Relaxed structures: GeSi5C5Sn

One point defect at a time was put into GeSi5C5Sn: C vacancy (site 3 of 5); Si vacancy (site 2 of 5); H interstitial. The perfect cell has 36 atoms. Its lattice was held, and the atoms relaxed.

GeSi5C5Sn (P3m1), relaxed in PBEsol (VASP):
{"group": "P3m1", "cell": {"a": 3.226, "c": 16.7}, "sites": [["C", "1a", 0, 0, 0.3841], ["C", "1a", 0, 0, 0.868], ["C", "1b", "1/3", "2/3", 0.2348], ["C", "1b", "1/3", "2/3", 0.5339], ["C", "1c", "2/3", "1/3", 0.6812], ["Ge", "1c", "2/3", "1/3", 0.0583], ["Si", "1a", 0, 0, 0.4983], ["Si", "1a", 0, 0, 0.9767], ["Si", "1b", "1/3", "2/3", 0.3495], ["Si", "1b", "1/3", "2/3", 0.647], ["Si", "1c", "2/3", "1/3", 0.2022], ["Sn", "1c", "2/3", "1/3", 0.8123]]}

A neutral C vacancy (site 3 of 5) in GeSi5C5Sn (P3m1), 36-atom cell, relaxed in PBEsol (VASP):
{"group": "P31m", "cell": {"a": 5.587, "c": 16.7}, "sites": [["C", "2b", "1/3", "2/3", 0.6857], ["C", "3c", 0, 0.3305, 0.5404], ["C", "3c", 0, 0.334, 0.2362], ["C", "3c", 0, 0.6667, 0.3882], ["C", "3c", 0, 0.694, 0.8604], ["Ge", "1a", 0, 0, 0.0578], ["Ge", "2b", "1/3", "2/3", 0.0524], ["Si", "1a", 0, 0, 0.2034], ["Si", "2b", "1/3", "2/3", 0.2011], ["Si", "3c", 0, 0.3339, 0.3526], ["Si", "3c", 0, 0.3559, 0.6561], ["Si", "3c", 0, 0.6672, 0.5044], ["Si", "3c", 0, 0.6776, 0.9684], ["Sn", "1a", 0, 0, 0.7666], ["Sn", "2b", "1/3", "2/3", 0.8155]]}

A neutral Si vacancy (site 2 of 5) in GeSi5C5Sn (P3m1), 36-atom cell, relaxed in PBEsol (VASP):
{"group": "P31m", "cell": {"a": 5.587, "c": 16.7}, "sites": [["C", "1a", 0, 0, 0.2358], ["C", "1a", 0, 0, 0.5179], ["C", "2b", "1/3", "2/3", 0.2333], ["C", "2b", "1/3", "2/3", 0.5329], ["C", "3c", 0, 0.3316, 0.8689], ["C", "3c", 0, 0.3403, 0.3824], ["C", "3c", 0, 0.5918, 0.6877], ["Ge", "3c", 0, 0.6621, 0.0578], ["Si", "1a", 0, 0, 0.3566], ["Si", "2b", "1/3", "2/3", 0.35], ["Si", "2b", "1/3", "2/3", 0.6462], ["Si", "3c", 0, 0.3276, 0.9766], ["Si", "3c", 0, 0.3306, 0.4993], ["Si", "3c", 0, 0.668, 0.203], ["Sn", "3c", 0, 0.6664, 0.8097]]}

A neutral H interstitial in GeSi5C5Sn (P3m1), 36-atom cell, relaxed in PBEsol (VASP) (doubtful: the cells may differ in a second way, such as a distortion that only some of them made, so their differences needn't come from the stated change):
37
Lattice="0 5.5869 0 -4.8384 -2.7934 0 0 0 16.7002" pbc="T T T"
Ge -3.047 1.931 1.039
Ge -1.511 4.626 1.015
Ge -3.939 -1.263 1.135
H -1.764 0.788 1.41
Si -4.685 -0.989 3.392
Si -3.11 1.811 3.444
Si -1.458 4.58 3.42
C -4.704 0.864 3.989
C -1.477 0.876 3.952
C -3.08 3.669 4.004
Si -4.729 0.894 5.873
Si -1.501 0.902 5.853
Si -3.109 3.693 5.878
C -3.117 -0.025 6.437
C -4.734 2.768 6.432
C -1.506 2.762 6.441
Si -3.151 0.005 8.322
Si -4.768 2.798 8.32
Si -1.539 2.793 8.323
C -4.777 0.944 8.902
C -1.549 0.939 8.906
C -3.156 3.733 8.903
Si -3.182 -1.827 10.78
Si -4.804 0.974 10.776
Si -1.579 0.962 10.78
C -4.802 -0.891 11.304
C -3.2 1.9 11.333
C -1.583 -0.884 11.362
Sn -0.074 1.998 13.448
Sn -3.323 1.976 13.5
Sn -1.704 -0.779 13.557
C -1.721 2.923 14.341
C -0.06 0.15 14.426
C -3.331 0.134 14.468
Si -1.384 2.681 16.118
Si -3.975 0.424 16.161
Si -0.475 0.511 16.16
